Relaxed structures: YRhPdIn

In YRhPdIn, one Rh atom in 8 was replaced by Ir or Au. All runs used one cell of 32 atoms, in which the atoms and the lattice relaxed.

YRhPdIn (F-43m), relaxed in PBEsol (our DFT code):
{"group": "F-43m", "cell": {"a": 6.625}, "sites": [["In", "4b", 0, 0, 0.5], ["Pd", "4c", 0.25, 0.25, 0.25], ["Rh", "4d", 0.25, 0.25, 0.75], ["Y", "4a", 0, 0, 0]]}

YRhPdIn (F-43m), relaxed in N12 (VASP):
{"group": "F-43m", "cell": {"a": 6.65}, "sites": [["In", "4b", 0, 0, 0.5], ["Pd", "4c", 0.25, 0.25, 0.25], ["Rh", "4d", 0.25, 0.25, 0.75], ["Y", "4a", 0, 0, 0]]}

YRhPdIn (F-43m), relaxed in HSE06 (our DFT code):
{"group": "F-43m", "cell": {"a": 6.68}, "sites": [["In", "4b", 0, 0, 0.5], ["Pd", "4c", 0.25, 0.25, 0.25], ["Rh", "4d", 0.25, 0.25, 0.75], ["Y", "4a", 0, 0, 0]]}

Ir substituting for Rh in YRhPdIn (F-43m), 1 in 8, relaxed in r2SCAN (our DFT code):
{"group": "F-43m", "cell": {"a": 13.362}, "sites": [["In", "16e", 0.1249, 0.1249, 0.3751], ["In", "16e", 0.1252, 0.1252, 0.8748], ["Ir", "4d", 0.25, 0.25, 0.75], ["Pd", "4a", 0, 0, 0], ["Pd", "4b", 0, 0, 0.5], ["Pd", "24g", 0.001, 0.25, 0.25], ["Rh", "4c", 0.25, 0.25, 0.25], ["Rh", "24f", 0, 0, 0.2497], ["Y", "16e", 0.1249, 0.1249, 0.1249], ["Y", "16e", 0.125, 0.125, 0.625]]}

Ir substituting for Rh in YRhPdIn (F-43m), 1 in 8, relaxed in PBEsol (our DFT code):
{"group": "F-43m", "cell": {"a": 13.254}, "sites": [["In", "16e", 0.1249, 0.1249, 0.3751], ["In", "16e", 0.1251, 0.1251, 0.8749], ["Ir", "4d", 0.25, 0.25, 0.75], ["Pd", "4a", 0, 0, 0], ["Pd", "4b", 0, 0, 0.5], ["Pd", "24g", 0.0007, 0.25, 0.25], ["Rh", "4c", 0.25, 0.25, 0.25], ["Rh", "24f", 0, 0, 0.2498], ["Y", "16e", 0.1249, 0.1249, 0.1249], ["Y", "16e", 0.125, 0.125, 0.625]]}

Ir substituting for Rh in YRhPdIn (F-43m), 1 in 8, relaxed in N12 (VASP):
{"group": "F-43m", "cell": {"a": 13.3}, "sites": [["In", "16e", 0.1249, 0.1249, 0.3751], ["In", "16e", 0.1253, 0.1253, 0.8747], ["Ir", "4d", 0.25, 0.25, 0.75], ["Pd", "4a", 0, 0, 0], ["Pd", "4b", 0, 0, 0.5], ["Pd", "24g", 0.0005, 0.25, 0.25], ["Rh", "4c", 0.25, 0.25, 0.25], ["Rh", "24f", 0, 0, 0.2497], ["Y", "16e", 0.1249, 0.1249, 0.1249], ["Y", "16e", 0.1249, 0.1249, 0.6249]]}

Ir substituting for Rh in YRhPdIn (F-43m), 1 in 8, relaxed in HSE06 (our DFT code):
{"group": "F-43m", "cell": {"a": 13.361}, "sites": [["In", "16e", 0.1249, 0.1249, 0.3751], ["In", "16e", 0.1255, 0.1255, 0.8745], ["Ir", "4d", 0.25, 0.25, 0.75], ["Pd", "4a", 0, 0, 0], ["Pd", "4b", 0, 0, 0.5], ["Pd", "24g", 0.0007, 0.25, 0.25], ["Rh", "4c", 0.25, 0.25, 0.25], ["Rh", "24f", 0, 0, 0.2497], ["Y", "16e", 0.1249, 0.1249, 0.1249], ["Y", "16e", 0.1249, 0.1249, 0.6249]]}

Au substituting for Rh in YRhPdIn (F-43m), 1 in 8, relaxed in r2SCAN (our DFT code):
{"group": "F-43m", "cell": {"a": 13.408}, "sites": [["Au", "4d", 0.25, 0.25, 0.75], ["In", "16e", 0.1228, 0.1228, 0.8772], ["In", "16e", 0.1255, 0.1255, 0.3745], ["Pd", "4a", 0, 0, 0], ["Pd", "4b", 0, 0, 0.5], ["Pd", "24g", 0.0027, 0.25, 0.25], ["Rh", "4c", 0.25, 0.25, 0.25], ["Rh", "24f", 0, 0, 0.2499], ["Y", "16e", 0.1234, 0.1234, 0.6234], ["Y", "16e", 0.1254, 0.1254, 0.1254]]}

Au substituting for Rh in YRhPdIn (F-43m), 1 in 8, relaxed in PBEsol (our DFT code):
{"group": "F-43m", "cell": {"a": 13.297}, "sites": [["Au", "4d", 0.25, 0.25, 0.75], ["In", "16e", 0.123, 0.123, 0.877], ["In", "16e", 0.1255, 0.1255, 0.3745], ["Pd", "4a", 0, 0, 0], ["Pd", "4b", 0, 0, 0.5], ["Pd", "24g", 0.0023, 0.25, 0.25], ["Rh", "4c", 0.25, 0.25, 0.25], ["Rh", "24f", 0, 0, 0.25], ["Y", "16e", 0.1234, 0.1234, 0.6234], ["Y", "16e", 0.1254, 0.1254, 0.1254]]}

Au substituting for Rh in YRhPdIn (F-43m), 1 in 8, relaxed in N12 (VASP):
{"group": "F-43m", "cell": {"a": 13.346}, "sites": [["Au", "4d", 0.25, 0.25, 0.75], ["In", "16e", 0.1229, 0.1229, 0.8771], ["In", "16e", 0.1256, 0.1256, 0.3744], ["Pd", "4a", 0, 0, 0], ["Pd", "4b", 0, 0, 0.5], ["Pd", "24g", 0.002, 0.25, 0.25], ["Rh", "4c", 0.25, 0.25, 0.25], ["Rh", "24f", 0, 0, 0.2501], ["Y", "16e", 0.1233, 0.1233, 0.6233], ["Y", "16e", 0.1254, 0.1254, 0.1254]]}

Au substituting for Rh in YRhPdIn (F-43m), 1 in 8, relaxed in HSE06 (our DFT code):
{"group": "F-43m", "cell": {"a": 13.412}, "sites": [["Au", "4d", 0.25, 0.25, 0.75], ["In", "16e", 0.1231, 0.1231, 0.8769], ["In", "16e", 0.126, 0.126, 0.374], ["Pd", "4a", 0, 0, 0], ["Pd", "4b", 0, 0, 0.5], ["Pd", "24g", 0.0031, 0.25, 0.25], ["Rh", "4c", 0.25, 0.25, 0.25], ["Rh", "24f", 0, 0, 0.2498], ["Y", "16e", 0.123, 0.123, 0.623], ["Y", "16e", 0.1253, 0.1253, 0.1253]]}
